Relaxed structures: Mg3NiF8

One point defect at a time was put into Mg3NiF8: F vacancy (site 1 of 4); F vacancy (site 3 of 4); H interstitial. The perfect cell has 24 atoms. Its lattice was held, and the atoms relaxed.

Mg3NiF8 (P2/m), spin-polarized, relaxed in PBEsol (GPAW):
{"group": "P2/m", "cell": {"a": 4.641, "b": 3.068, "c": 9.276, "beta": 90.22}, "sites": [["F", "2m", 0.3035, 0, 0.0988], ["F", "2m", 0.3042, 0, 0.5983], ["F", "2n", 0.1949, 0.5, 0.3485], ["F", "2n", 0.196, 0.5, 0.8479], ["Mg", "1h", 0.5, 0.5, 0.5], ["Mg", "2m", 0.0016, 0, 0.7498], ["Ni", "1e", 0.5, 0.5, 0]]}

A neutral F vacancy (site 1 of 4) in Mg3NiF8 (P2/m), 24-atom cell, spin-polarized, relaxed in PBEsol (GPAW):
23
Lattice="-4.6413 3.0675 -0.0087 4.6413 3.0675 0.0087 -0.0175 -3.0675 -9.2758" pbc="T T T"
F 3.21 0 -8.488
F -1.258 0 -8.408
F 1.013 -1.63 -7.519
F 1.013 1.63 -7.519
Mg -0.203 3.068 -7.108
Mg 0.042 0 -6.951
F -0.991 1.548 -6.043
F 3.65 1.519 -6.035
F 1.379 0 -5.428
Mg -2.239 1.631 -4.554
Mg 2.402 1.436 -4.545
F -1.454 0 -3.897
F -1.289 3.068 -3.743
F -3.72 1.498 -3.321
F 0.921 1.57 -3.312
Mg -0.015 0 -2.358
Mg 0.013 3.068 -2.242
F -0.974 1.509 -1.62
F -0.974 4.626 -1.62
F -3.333 3.068 -0.925
F 1.285 3.068 -0.826
Ni -2.356 1.573 -0.018
Ni -2.356 4.562 -0.018

A neutral F vacancy (site 3 of 4) in Mg3NiF8 (P2/m), 24-atom cell, spin-polarized, relaxed in PBEsol (GPAW):
23
Lattice="-4.6413 3.0675 -0.0087 4.6413 3.0675 0.0087 -0.0175 -3.0675 -9.2758" pbc="T T T"
Ni 2.303 -1.472 -9.27
Ni 2.303 1.472 -9.27
F 3.217 0 -8.367
F -1.416 0 -8.326
F 0.886 -1.505 -7.886
F 0.886 1.505 -7.886
Mg -0.038 0 -6.961
Mg 0.018 3.068 -6.999
F 3.736 1.504 -6.023
F -0.906 1.563 -6.031
F 1.409 3.068 -5.561
F 1.359 0 -5.517
Mg -2.339 1.523 -4.663
Mg 2.302 1.544 -4.654
F -1.379 0 -3.735
F -1.48 3.068 -3.733
F -3.716 1.472 -3.192
F 0.925 1.595 -3.183
Mg -0.126 3.068 -2.363
Mg 0.038 0 -2.303
F -0.89 1.526 -1.406
F -0.89 4.609 -1.406
F -3.196 3.068 -0.932

A neutral H interstitial in Mg3NiF8 (P2/m), 24-atom cell, spin-polarized, relaxed in PBEsol (GPAW):
25
Lattice="-4.6413 3.0675 -0.0087 4.6413 3.0675 0.0087 -0.0175 -3.0675 -9.2758" pbc="T T T"
Ni 1.971 -1.429 -9.243
F -0.864 0.134 -8.627
F 3.108 0.023 -8.357
F 0.866 -1.559 -7.653
F 0.939 1.657 -7.71
Mg 0.047 0.057 -6.869
Mg -0.172 3.098 -6.909
F 3.591 1.646 -6.058
F -1.03 1.504 -6.038
F 1.381 0.02 -5.504
F 1.217 3.095 -5.428
Mg -2.42 1.538 -4.606
Mg 2.231 1.571 -4.634
F -1.471 3.096 -3.777
F -1.544 0.001 -3.666
F 0.815 1.462 -3.27
F -3.877 1.611 -3.267
Mg -0.041 3.037 -2.471
Mg -0.127 0.017 -2.264
F -1.018 1.597 -1.483
F -0.924 4.5 -1.3
F 1.322 3.145 -1.129
F -3.405 3.113 -0.855
H -0.691 3.818 -0.18
Ni 2.206 4.66 -0.009
